Relaxed structures: CV2

A uniaxial stress strained CV2 along [0001]. Positive strain is tensile. The atoms and the rest of the lattice relaxed, so that the only stress is the imposed one.

CV2 (P-3m1), relaxed in SCAN (VASP):
{"group": "P-3m1", "cell": {"a": 2.877, "c": 4.481}, "sites": [["C", "1a", 0, 0, 0], ["V", "2d", "1/3", "2/3", 0.256]]}

CV2 (P-3m1), relaxed in HSE12 (our DFT code):
{"group": "P-3m1", "cell": {"a": 2.845, "c": 4.448}, "sites": [["C", "1a", 0, 0, 0], ["V", "2d", "1/3", "2/3", 0.2559]]}

CV2 (P-3m1), +1% uniaxial strain along [0001], relaxed in r2SCAN (our DFT code):
{"group": "P-3m1", "cell": {"a": 2.872, "c": 4.547}, "sites": [["C", "1a", 0, 0, 0], ["V", "2d", "1/3", "2/3", 0.2535]]}

CV2 (P-3m1), +1% uniaxial strain along [0001], relaxed in PBEsol (our DFT code):
{"group": "P-3m1", "cell": {"a": 2.854, "c": 4.524}, "sites": [["C", "1a", 0, 0, 0], ["V", "2d", "1/3", "2/3", 0.2531]]}

CV2 (P-3m1), +1% uniaxial strain along [0001], relaxed in SCAN (VASP):
{"group": "P-3m1", "cell": {"a": 2.872, "c": 4.525}, "sites": [["C", "1a", 0, 0, 0], ["V", "2d", "1/3", "2/3", 0.2559]]}

CV2 (P-3m1), +1% uniaxial strain along [0001], relaxed in HSE06 (our DFT code):
{"group": "P-3m1", "cell": {"a": 2.848, "c": 4.506}, "sites": [["C", "1a", 0, 0, 0], ["V", "2d", "1/3", "2/3", 0.2542]]}

CV2 (P-3m1), +1% uniaxial strain along [0001], relaxed in HSE12 (our DFT code):
{"group": "P-3m1", "cell": {"a": 2.841, "c": 4.492}, "sites": [["C", "1a", 0, 0, 0], ["V", "2d", "1/3", "2/3", 0.2551]]}

CV2 (P-3m1), +2% uniaxial strain along [0001], relaxed in r2SCAN (our DFT code):
{"group": "P-3m1", "cell": {"a": 2.867, "c": 4.592}, "sites": [["C", "1a", 0, 0, 0], ["V", "2d", "1/3", "2/3", 0.2526]]}

CV2 (P-3m1), +2% uniaxial strain along [0001], relaxed in PBEsol (our DFT code):
{"group": "P-3m1", "cell": {"a": 2.849, "c": 4.568}, "sites": [["C", "1a", 0, 0, 0], ["V", "2d", "1/3", "2/3", 0.2522]]}

CV2 (P-3m1), +2% uniaxial strain along [0001], relaxed in SCAN (VASP):
{"group": "P-3m1", "cell": {"a": 2.869, "c": 4.57}, "sites": [["C", "1a", 0, 0, 0], ["V", "2d", "1/3", "2/3", 0.2546]]}

CV2 (P-3m1), +2% uniaxial strain along [0001], relaxed in HSE06 (our DFT code):
{"group": "P-3m1", "cell": {"a": 2.843, "c": 4.551}, "sites": [["C", "1a", 0, 0, 0], ["V", "2d", "1/3", "2/3", 0.2532]]}

CV2 (P-3m1), +2% uniaxial strain along [0001], relaxed in HSE12 (our DFT code):
{"group": "P-3m1", "cell": {"a": 2.836, "c": 4.537}, "sites": [["C", "1a", 0, 0, 0], ["V", "2d", "1/3", "2/3", 0.2541]]}

CV2 (P-3m1), +3% uniaxial strain along [0001], relaxed in r2SCAN (our DFT code):
{"group": "P-3m1", "cell": {"a": 2.863, "c": 4.637}, "sites": [["C", "1a", 0, 0, 0], ["V", "2d", "1/3", "2/3", 0.2517]]}

CV2 (P-3m1), +3% uniaxial strain along [0001], relaxed in PBEsol (our DFT code):
{"group": "P-3m1", "cell": {"a": 2.845, "c": 4.613}, "sites": [["C", "1a", 0, 0, 0], ["V", "2d", "1/3", "2/3", 0.2514]]}

CV2 (P-3m1), +3% uniaxial strain along [0001], relaxed in AM05 (VASP):
{"group": "P-3m1", "cell": {"a": 2.842, "c": 4.614}, "sites": [["C", "1a", 0, 0, 0], ["V", "2d", "1/3", "2/3", 0.2513]]}

CV2 (P-3m1), +3% uniaxial strain along [0001], relaxed in SCAN (VASP):
{"group": "P-3m1", "cell": {"a": 2.865, "c": 4.615}, "sites": [["C", "1a", 0, 0, 0], ["V", "2d", "1/3", "2/3", 0.2535]]}

CV2 (P-3m1), +3% uniaxial strain along [0001], relaxed in HSE06 (our DFT code):
{"group": "P-3m1", "cell": {"a": 2.838, "c": 4.596}, "sites": [["C", "1a", 0, 0, 0], ["V", "2d", "1/3", "2/3", 0.252]]}

CV2 (P-3m1), +3% uniaxial strain along [0001], relaxed in HSE12 (our DFT code):
{"group": "P-3m1", "cell": {"a": 2.83, "c": 4.581}, "sites": [["C", "1a", 0, 0, 0], ["V", "2d", "1/3", "2/3", 0.2525]]}

CV2 (P-3m1), +3% uniaxial strain along [0001], relaxed in LDA (SIESTA):
{"group": "P-3m1", "cell": {"a": 2.829, "c": 4.584}, "sites": [["C", "1a", 0, 0, 0], ["V", "2d", "1/3", "2/3", 0.2528]]}

CV2 (P-3m1), +3% uniaxial strain along [0001], other dimensions held, relaxed in r2SCAN (our DFT code):
{"group": "P-3m1", "cell": {"a": 2.877, "c": 4.637}, "sites": [["C", "1a", 0, 0, 0], ["V", "2d", "1/3", "2/3", 0.2511]]}

CV2 (P-3m1), +3% uniaxial strain along [0001], other dimensions held, relaxed in PBEsol (our DFT code):
{"group": "P-3m1", "cell": {"a": 2.859, "c": 4.613}, "sites": [["C", "1a", 0, 0, 0], ["V", "2d", "1/3", "2/3", 0.2506]]}

CV2 (P-3m1), +3% uniaxial strain along [0001], other dimensions held, relaxed in SCAN (VASP):
{"group": "P-3m1", "cell": {"a": 2.877, "c": 4.615}, "sites": [["C", "1a", 0, 0, 0], ["V", "2d", "1/3", "2/3", 0.253]]}

CV2 (P-3m1), +3% uniaxial strain along [0001], other dimensions held, relaxed in HSE06 (our DFT code):
{"group": "P-3m1", "cell": {"a": 2.853, "c": 4.596}, "sites": [["C", "1a", 0, 0, 0], ["V", "2d", "1/3", "2/3", 0.2514]]}

CV2 (P-3m1), +3% uniaxial strain along [0001], other dimensions held, relaxed in HSE12 (our DFT code):
{"group": "P-3m1", "cell": {"a": 2.846, "c": 4.581}, "sites": [["C", "1a", 0, 0, 0], ["V", "2d", "1/3", "2/3", 0.252]]}
